Crystal record: SbNO2Br6 (Cmmm)

SbNO2Br6 was built from SbNO2F6 (Cmmm) by replacing F by Br.

The geometry is from r2SCAN+D3(BJ) (our DFT code, 500 eV cutoff) under symmetry constraints. Values from the hybrid HSE06+D3(BJ) (our DFT code) follow a separate relaxation.

Computing times, on virtual CPUs of a shared AMD EPYC server
Method | k-points | One run
r2SCAN+D3(BJ) (our DFT code) | 6×6×5 | 67 s on 1 CPU
r2SCAN+D3(BJ)-ATM (our DFT code) | 6×6×5 | 41 s on 1 CPU
HSE03 (our DFT code) | 3×3×3 | 56 s on 1 CPU
HSE06+D3(BJ) (our DFT code) | 6×6×5 | 2 min on 6 CPUs
HSE06+D3(BJ) (VASP) | 3×3×3 | not given
One run is the wall time to compute the 10-atom cell from scratch, at fixed geometry with those k-points, plus any analysis of its bands, orbitals and charges, which differs between methods.

A machine-learned potential finds that this structure, once disturbed, distorts and gains at least 101 meV per atom. Spin-orbit coupling is left out of the properties listed below, though the crystal holds Sb. The formation energy's elemental references include the Br2 molecule. HSE06+D3(BJ) (our DFT code): In tests on layered crystals, this functional made a layer's own lattice about 1% too small, and put the layers about 3% too close.

The crystal is orthorhombic (Cmmm). Its primitive cell in fractional coordinates:
a, b, c = 6.372, 6.372, 7.198 Å; α, β, γ = 90°, 90°, 81.24°
N 0.5 0.5 0.5
O 0.6355 0.3645 0.5
O 0.3645 0.6355 0.5
Br 0.6927 0.3073 0
Br 0.3073 0.6927 0
Br 0.1846 0.1846 0.2593
Br 0.8154 0.8154 0.7407
Br 0.8154 0.8154 0.2593
Br 0.1846 0.1846 0.7407
Sb 0 0 0

Property | Method and value
Band gap (eV) | r2SCAN+D3(BJ) gives 0.25, HSE06+D3(BJ) gives 1.04
Formation energy (eV/atom) | r2SCAN+D3(BJ) gives −0.359, HSE06+D3(BJ) gives −0.315
Volume per atom (Å³) | r2SCAN+D3(BJ) gives 28.88, HSE06+D3(BJ) gives 28.41

The r2SCAN+D3(BJ) gap is so narrow that the bands may be crossed or inverted.

At 0 K, r2SCAN+D3(BJ) finds it unstable, with imaginary vibration at the zone centre (down to 50i cm⁻¹).